Relaxed structures: PtNiGe2

The outermost plane of Ge on both faces of a (010) film of PtNiGe2 was replaced by Al or Si. The film has 16 atoms in its cell. They relaxed, at the in-plane lattice that an earlier step gave it.

A (010) film of PtNiGe2, about 11 Å thick (on the ordered crystal's own axes), relaxed in PBE:
16
Lattice="6.0627 0 0 0 3.6494 0 0 0 23.3678" pbc="T T F"
Ge 2.285 1.825 6.517
Pt 4.877 1.825 7.548
Ni 1.071 0 7.584
Ge 3.477 0 8.36
Ge 0.608 1.825 9.213
Ni 4.278 1.825 10.298
Pt 2.035 0 10.364
Ge 5.62 0 11.255
Ge 2.589 1.825 12.113
Pt 5.066 1.825 13.004
Ni 1.247 0 13.07
Ge 3.639 0 14.155
Ge 0.446 1.825 15.007
Pt 1.846 0 15.82
Ni 4.102 1.825 15.784
Ge 5.316 0 16.851

A (010) film of PtNiGe2, about 11 Å thick (on the ordered crystal's own axes), with Al for the outermost Ge, relaxed in PBE:
16
Lattice="6.0627 0 0 0 3.6494 0 0 0 23.3327" pbc="T T F"
Al 2.3 1.825 6.725
Pt 4.896 1.825 7.457
Ni 1.061 0 7.637
Ge 3.563 0 8.353
Ge 0.547 1.825 9.245
Pt 2.024 0 10.287
Ni 4.27 1.825 10.307
Ge 5.59 0 11.266
Ge 2.559 1.825 12.066
Ni 1.238 0 13.026
Pt 5.055 1.825 13.045
Ge 3.579 0 14.088
Ge 0.532 1.825 14.979
Ni 4.092 1.825 15.696
Pt 1.865 0 15.875
Al 5.331 0 16.608

A (010) film of PtNiGe2, about 11 Å thick (on the ordered crystal's own axes), with Si for the outermost Ge, relaxed in PBE:
16
Lattice="6.0627 0 0 0 3.6494 0 0 0 23.3327" pbc="T T F"
Si 2.434 1.825 6.739
Pt 4.793 1.825 7.428
Ni 1.273 0 7.541
Ge 3.596 0 8.495
Ge 0.5 1.825 9.165
Pt 1.916 0 10.301
Ni 4.199 1.825 10.319
Ge 5.539 0 11.244
Ge 2.507 1.825 12.088
Ni 1.167 0 13.014
Pt 4.948 1.825 13.032
Ge 3.532 0 14.168
Ge 0.565 1.825 14.838
Ni 4.305 1.825 15.791
Pt 1.762 0 15.905
Si 5.466 0 16.594
